Relaxed structures: GaN

In GaN, every N atom was replaced by P, As or Sb. Each began in the structure of GaN, and the atoms and the lattice relaxed within its symmetry.

GaN (P63mc), relaxed in PBE+D3(BJ) (GPAW):
{"group": "P6_3mc", "cell": {"a": 3.237, "c": 5.265}, "sites": [["Ga", "2b", "1/3", "2/3", 0.999], ["N", "2b", "1/3", "2/3", 0.376]]}

GaP (P63mc), relaxed in PBE+D3(BJ) (GPAW):
{"group": "P6_3mc", "cell": {"a": 3.868, "c": 6.377}, "sites": [["Ga", "2b", "1/3", "2/3", 0.0006], ["P", "2b", "1/3", "2/3", 0.3744]]}

GaP (P63mc), relaxed in AM05 (SIESTA):
{"group": "P6_3mc", "cell": {"a": 3.855, "c": 6.351}, "sites": [["Ga", "2b", "1/3", "2/3", 0.0005], ["P", "2b", "1/3", "2/3", 0.3745]]}

GaAs (P63mc), relaxed in PBE+D3(BJ) (GPAW):
{"group": "P6_3mc", "cell": {"a": 4.018, "c": 6.628}, "sites": [["As", "2b", "1/3", "2/3", 0.3744], ["Ga", "2b", "1/3", "2/3", 0.0006]]}

GaSb (P63mc), relaxed in PBE+D3(BJ) (GPAW):
{"group": "P6_3mc", "cell": {"a": 4.319, "c": 7.126}, "sites": [["Ga", "2b", "1/3", "2/3", 0.0006], ["Sb", "2b", "1/3", "2/3", 0.3744]]}
